Relaxed structures: MnB2

In MnB2, one Mn atom in 8 was replaced by Zr or Hf. All runs used one cell of 24 atoms, in which the atoms and the lattice relaxed.

Zr substituting for Mn in MnB2 (P6/mmm), 1 in 8, spin-polarized, relaxed in PBEsol (GPAW):
{"group": "P6/mmm", "cell": {"a": 5.995, "c": 6.063}, "sites": [["B", "4h", "1/3", "2/3", 0.2551], ["B", "12o", 0.169, 0.338, 0.261], ["Mn", "1b", 0, 0, 0.5], ["Mn", "3f", 0, 0.5, 0], ["Mn", "3g", 0, 0.5, 0.5], ["Zr", "1a", 0, 0, 0]]}

Hf substituting for Mn in MnB2 (P6/mmm), 1 in 8, spin-polarized, relaxed in PBEsol (GPAW):
{"group": "P6/mmm", "cell": {"a": 5.989, "c": 6.053}, "sites": [["B", "4h", "1/3", "2/3", 0.2545], ["B", "12o", 0.1688, 0.3377, 0.2599], ["Hf", "1a", 0, 0, 0], ["Mn", "1b", 0, 0, 0.5], ["Mn", "3f", 0, 0.5, 0], ["Mn", "3g", 0, 0.5, 0.5]]}
